Relaxed structures: TiMoS2Te2

In TiMoS2Te2, a fraction x of the Ti atoms was replaced by Hf. Every composition used one cell of 12 atoms with 2 of these sites, and the atoms and the lattice relaxed.

TiMoS2Te2 (P3m1), relaxed in PBE+D3(BJ) (GPAW):
{"group": "P3m1", "cell": {"a": 3.391, "c": 12.735}, "sites": [["Mo", "1b", "1/3", "2/3", 0.7773], ["S", "1a", 0, 0, 0.8907], ["S", "1b", "1/3", "2/3", 0.1121], ["Te", "1a", 0, 0, 0.6292], ["Te", "1b", "1/3", "2/3", 0.373], ["Ti", "1a", 0, 0, 0.2178]]}

HfMoS2Te2 (P3m1), relaxed in PBE+D3(BJ) (GPAW):
{"group": "P3m1", "cell": {"a": 3.462, "c": 12.973}, "sites": [["Hf", "1c", "2/3", "1/3", 0.2196], ["Mo", "1a", 0, 0, 0.7758], ["S", "1a", 0, 0, 0.1052], ["S", "1c", "2/3", "1/3", 0.8856], ["Te", "1a", 0, 0, 0.3811], ["Te", "1c", "2/3", "1/3", 0.6326]]}
